Relaxed structures: Cd2SeTe

One point defect at a time was put into Cd2SeTe: Cd vacancy (site 1 of 6); Te vacancy (site 1 of 3). The perfect cell has 24 atoms. Its lattice was held, and the atoms relaxed.

Cd2SeTe (Pmm2), relaxed in r2SCAN+D3(BJ) (our DFT code):
{"group": "Pmm2", "cell": {"a": 4.475, "b": 4.475, "c": 18.8}, "sites": [["Cd", "1a", 0, 0, 0.0022], ["Cd", "1a", 0, 0, 0.3348], ["Cd", "1a", 0, 0, 0.669], ["Cd", "1d", 0.5, 0.5, 0.1559], ["Cd", "1d", 0.5, 0.5, 0.4896], ["Cd", "1d", 0.5, 0.5, 0.8485], ["Se", "1b", 0, 0.5, 0.9257], ["Se", "1c", 0.5, 0, 0.0787], ["Se", "1c", 0.5, 0, 0.4122], ["Te", "1b", 0, 0.5, 0.2453], ["Te", "1b", 0, 0.5, 0.5792], ["Te", "1c", 0.5, 0, 0.7589]]}

Cd2SeTe (Pmm2), relaxed in LDA (CP2K):
{"group": "Pmm2", "cell": {"a": 4.427, "b": 4.428, "c": 18.634}, "sites": [["Cd", "1b", 0, 0.5, 0.1561], ["Cd", "1b", 0, 0.5, 0.4897], ["Cd", "1b", 0, 0.5, 0.8482], ["Cd", "1c", 0.5, 0, 0.0021], ["Cd", "1c", 0.5, 0, 0.3349], ["Cd", "1c", 0.5, 0, 0.669], ["Se", "1a", 0, 0, 0.0789], ["Se", "1a", 0, 0, 0.4123], ["Se", "1d", 0.5, 0.5, 0.9254], ["Te", "1a", 0, 0, 0.7586], ["Te", "1d", 0.5, 0.5, 0.2455], ["Te", "1d", 0.5, 0.5, 0.5793]]}

A neutral Cd vacancy (site 1 of 6) in Cd2SeTe (Pmm2), 24-atom cell, spin-polarized, relaxed in r2SCAN (our DFT code):
23
Lattice="-4.4997 4.4997 0 4.4997 4.4997 0 0 4.4997 -18.9214" pbc="T T T"
Cd 0 4.5 -18.874
Se 0 6.796 -17.537
Se 0 11.203 -17.537
Cd -2.25 6.75 -16.165
Cd 2.25 6.75 -16.165
Te -2.255 8.999 -14.361
Te 2.255 8.999 -14.361
Cd 0 4.5 -12.65
Cd 0 8.999 -12.664
Se 0 6.751 -11.146
Se 0 11.247 -11.146
Cd -2.25 6.75 -9.666
Cd 2.25 6.75 -9.666
Te -2.246 4.5 -7.933
Te 2.246 4.5 -7.933
Cd 0 4.5 -6.186
Cd 0 8.999 -6.202
Te 0 2.243 -4.484
Te 0 6.756 -4.484
Cd -2.25 6.75 -2.666
Cd 2.25 6.75 -2.666
Se -2.204 4.5 -1.303
Se 2.204 4.5 -1.303

A neutral Cd vacancy (site 1 of 6) in Cd2SeTe (Pmm2), 24-atom cell, spin-polarized, relaxed in PBEsol (our DFT code):
23
Lattice="-4.4546 4.4546 0 4.4546 4.4546 0 0 4.4546 -18.7665" pbc="T T T"
Cd 0 4.455 -18.722
Se 0 6.76 -17.429
Se 0 11.059 -17.429
Cd -2.227 6.682 -16.049
Cd 2.227 6.682 -16.049
Te -2.237 8.909 -14.262
Te 2.237 8.909 -14.262
Cd 0 4.455 -12.552
Cd 0 8.909 -12.576
Se 0 6.686 -11.059
Se 0 11.132 -11.059
Cd -2.227 6.682 -9.581
Cd 2.227 6.682 -9.581
Te -2.22 4.455 -7.859
Te 2.22 4.455 -7.859
Cd 0 4.455 -6.117
Cd 0 8.909 -6.146
Te 0 2.216 -4.431
Te 0 6.693 -4.431
Cd -2.227 6.682 -2.632
Cd 2.227 6.682 -2.632
Se -2.15 4.455 -1.26
Se 2.15 4.455 -1.26

A neutral Cd vacancy (site 1 of 6) in Cd2SeTe (Pmm2), 24-atom cell, spin-polarized, relaxed in r2SCAN+D3(BJ) (our DFT code):
23
Lattice="-4.4755 4.4755 0 4.4755 4.4755 0 0 4.4755 -18.8003" pbc="T T T"
Cd 0 4.475 -18.753
Se 0 6.798 -17.469
Se 0 11.104 -17.469
Cd -2.238 6.713 -16.096
Cd 2.238 6.713 -16.096
Te -2.249 8.951 -14.294
Te 2.249 8.951 -14.294
Cd 0 4.475 -12.577
Cd 0 8.951 -12.605
Se 0 6.719 -11.082
Se 0 11.183 -11.082
Cd -2.238 6.713 -9.605
Cd 2.238 6.713 -9.605
Te -2.23 4.475 -7.874
Te 2.23 4.475 -7.874
Cd 0 8.951 -6.154
Cd 0 4.475 -6.122
Te 0 2.225 -4.429
Te 0 6.726 -4.429
Cd -2.238 6.713 -2.616
Cd 2.238 6.713 -2.616
Se -2.154 4.475 -1.25
Se 2.154 4.475 -1.25

A neutral Cd vacancy (site 1 of 6) in Cd2SeTe (Pmm2), 24-atom cell, spin-polarized, relaxed in LDA (CP2K):
23
Lattice="-4.4275 4.4275 0 4.4275 4.4275 0 0 4.4275 -18.6342" pbc="T T T"
Cd 0 4.427 -18.592
Se 0 6.753 -17.347
Se 0 10.957 -17.347
Cd -2.214 6.641 -15.962
Cd 2.214 6.641 -15.962
Te -2.229 8.855 -14.183
Te 2.229 8.855 -14.183
Cd 0 4.427 -12.467
Cd 0 8.855 -12.506
Se 0 6.649 -10.989
Se 0 11.061 -10.989
Cd -2.214 6.641 -9.516
Cd 2.214 6.641 -9.516
Te -2.201 4.427 -7.798
Te 2.201 4.427 -7.798
Cd 0 4.427 -6.052
Cd 0 8.855 -6.099
Te 0 2.196 -4.377
Te 0 6.659 -4.377
Cd -2.214 6.641 -2.587
Cd 2.214 6.641 -2.587
Se -2.101 4.427 -1.208
Se 2.101 4.427 -1.208

A neutral Te vacancy (site 1 of 3) in Cd2SeTe (Pmm2), 24-atom cell, relaxed in r2SCAN (our DFT code):
23
Lattice="-4.4997 4.4997 0 4.4997 4.4997 0 0 4.4997 -18.9214" pbc="T T T"
Cd -0.123 9.002 -18.701
Cd 4.232 9.002 -18.64
Se -0.301 6.788 -17.167
Se -0.301 11.216 -17.167
Cd 1.921 6.391 -15.637
Cd -2.579 7.113 -15.637
Te 2.305 9.002 -14.349
Cd 0.629 4.502 -13.546
Cd 0.585 9.002 -12.179
Se 0.161 6.573 -11.367
Se 0.161 11.431 -11.367
Cd 2.4 6.745 -9.82
Cd -2.1 6.759 -9.82
Te -2.221 4.502 -8.066
Te 2.324 4.502 -8.066
Cd 0.037 4.502 -6.328
Cd 0.03 9.002 -6.275
Te -0.087 2.266 -4.549
Te -0.087 6.738 -4.549
Cd -2.36 6.711 -2.788
Cd 2.14 6.794 -2.788
Se 2.082 4.502 -1.323
Se -2.446 4.502 -1.214

A neutral Te vacancy (site 1 of 3) in Cd2SeTe (Pmm2), 24-atom cell, relaxed in PBEsol (our DFT code):
23
Lattice="-4.4546 4.4546 0 4.4546 4.4546 0 0 4.4546 -18.7665" pbc="T T T"
Cd -0.116 8.912 -18.538
Cd 4.182 8.912 -18.475
Se -0.31 6.721 -17.008
Se -0.31 11.103 -17.008
Cd 1.889 6.283 -15.492
Cd -2.565 7.086 -15.492
Te 2.287 8.912 -14.265
Cd 0.596 4.457 -13.408
Cd 0.604 8.912 -12.096
Se 0.167 6.495 -11.286
Se 0.167 11.328 -11.286
Cd -2.075 6.686 -9.745
Cd 2.379 6.682 -9.745
Te -2.196 4.457 -8.002
Te 2.309 4.457 -8.009
Cd 0.045 4.457 -6.284
Cd 0.031 8.912 -6.225
Te -0.085 2.246 -4.518
Te -0.085 6.668 -4.518
Cd -2.335 6.639 -2.768
Cd 2.12 6.729 -2.768
Se 2.061 4.457 -1.315
Se -2.423 4.457 -1.197

A neutral Te vacancy (site 1 of 3) in Cd2SeTe (Pmm2), 24-atom cell, relaxed in r2SCAN+D3(BJ) (our DFT code):
23
Lattice="-4.4755 4.4755 0 4.4755 4.4755 0 0 4.4755 -18.8003" pbc="T T T"
Cd -0.096 8.953 -18.564
Cd 4.205 8.953 -18.495
Se -0.281 6.754 -17.032
Se -0.281 11.152 -17.032
Cd 1.935 6.28 -15.51
Cd -2.54 7.151 -15.51
Te 2.29 8.953 -14.304
Cd 0.592 4.478 -13.422
Cd 0.569 8.953 -12.155
Se 0.142 6.532 -11.322
Se 0.142 11.375 -11.322
Cd -2.108 6.717 -9.776
Cd 2.368 6.714 -9.776
Te -2.218 4.478 -8.023
Te 2.309 4.478 -8.033
Cd 0.039 4.478 -6.295
Cd 0.022 8.953 -6.235
Te -0.085 2.257 -4.52
Te -0.085 6.699 -4.52
Cd -2.342 6.664 -2.759
Cd 2.133 6.767 -2.759
Se 2.083 4.478 -1.315
Se -2.426 4.478 -1.181

A neutral Te vacancy (site 1 of 3) in Cd2SeTe (Pmm2), 24-atom cell, relaxed in LDA (CP2K):
23
Lattice="-4.4275 4.4275 0 4.4275 4.4275 0 0 4.4275 -18.6342" pbc="T T T"
Cd -0.094 8.857 -18.395
Cd 4.151 8.857 -18.328
Se -0.299 6.683 -16.872
Se -0.299 11.032 -16.872
Cd 1.886 6.19 -15.365
Cd -2.542 7.098 -15.365
Te 2.272 8.857 -14.198
Cd 0.574 4.43 -13.298
Cd 0.585 8.857 -12.051
Se 0.157 6.45 -11.224
Se 0.157 11.265 -11.224
Cd -2.073 6.639 -9.691
Cd 2.354 6.649 -9.691
Te 2.297 4.43 -7.968
Te -2.186 4.43 -7.947
Cd 0.05 4.43 -6.246
Cd 0.024 8.857 -6.18
Te -0.082 2.235 -4.483
Te -0.082 6.625 -4.483
Cd -2.318 6.589 -2.738
Cd 2.11 6.698 -2.738
Se 2.058 4.43 -1.308
Se -2.401 4.43 -1.165
